NaLaNiCuAs2 (P3m1)

This crystal was derived from Sr2NiCuAs2 (P-6m2) by replacing Sr by Na, then making a 1 + 1 superlattice of Na and La (0001) planes.

How was it computed?
Structure relaxed by r2SCAN in our DFT code. Relaxed separately: the hybrid HSE06 (our DFT code) and PBEsol (our DFT code).

Computing times, on virtual CPUs of a shared AMD EPYC server
Method | k-points | One run
r2SCAN (our DFT code) | 11×11×4 | 66 s on 1 CPU
r2SCAN (VASP) | 11×11×4 | not given
PBEsol (our DFT code) | 11×11×4 | 39 s on 1 CPU
r2SCAN+rVV10 (our DFT code) | 11×11×4 | 53 s on 1 CPU
OFR2 (VASP) | 11×11×4 | not given
HSE06 (our DFT code) | 10×10×4 | 1.7 min on 6 CPUs
PBEsol+DMFT (w2dynamics) | 10×10×4 | not given
One run is the wall time to compute the 6-atom cell from scratch, at fixed geometry with those k-points, plus any analysis of its bands, orbitals and charges, which differs between methods. DMFT's k-points and times are for primitive cells, which can have fewer atoms, and one run covers its bands and all the iterations of its loop.

The properties listed below are for a state with no moment on Ni. HSE06 tends to make a metal's bands too wide and its moments too large, so a GGA is often nearer to measurement. The density of states is a broadened average over interpolated bands, and can be 20% or more from the value at the Fermi level itself.

Where are the atoms?
data_NaLaNiCuAs2
_symmetry_space_group_name_H-M 'P3m1'
_symmetry_Int_Tables_number 156
_cell_length_a 4.103
_cell_length_b 4.103
_cell_length_c 8.377
_cell_angle_alpha 90
_cell_angle_beta 90
_cell_angle_gamma 120
loop_
_atom_site_label
_atom_site_fract_x
_atom_site_fract_y
_atom_site_fract_z
Ni1 0.3333 0.6667 0.9969
Cu1 0.6667 0.3333 0.5062
As1 0.3333 0.6667 0.4978
As2 0.6667 0.3333 0.0035
La1 0 0 0.245
Na1 0 0 0.7507

What does the calculation predict?
Property | Method and value
Formation energy (eV/atom) | r2SCAN gives −0.765, HSE06 gives −0.769, PBEsol gives −0.648
Volume per atom (Å³) | r2SCAN gives 20.35, HSE06 gives 20.47, PBEsol gives 19.83
Bulk modulus (GPa) | r2SCAN gives 56, HSE06 gives 54, PBEsol gives 55
Density of states within 0.4 eV of E_F (states/eV per atom) | r2SCAN gives 0.53, HSE06 gives 0.32, PBEsol gives 0.55
Shear modulus (GPa) | r2SCAN gives 33, PBEsol gives 33
Debye temperature from elasticity (K) | r2SCAN gives 286, PBEsol gives 285

It has no band gap in r2SCAN. It has none in HSE06 either. TM in the program VASP has no result, as its relaxation didn't settle in 14 steps. Dynamical mean-field theory (PBEsol+DMFT in w2dynamics; U = 8.5 eV and J = 0.93 eV on Ni d; a static U of 2 eV on As p; no 4f states) describes the paramagnet at 600 K. Such results depend on U and J, and some true Mott insulators stay metals. The paramagnet is a Fermi liquid. It has a mass enhancement of 1.5 and no large unscreened d moment.

What is known of its stability?
At 0 K, PBEsol finds no imaginary vibration at the zone centre.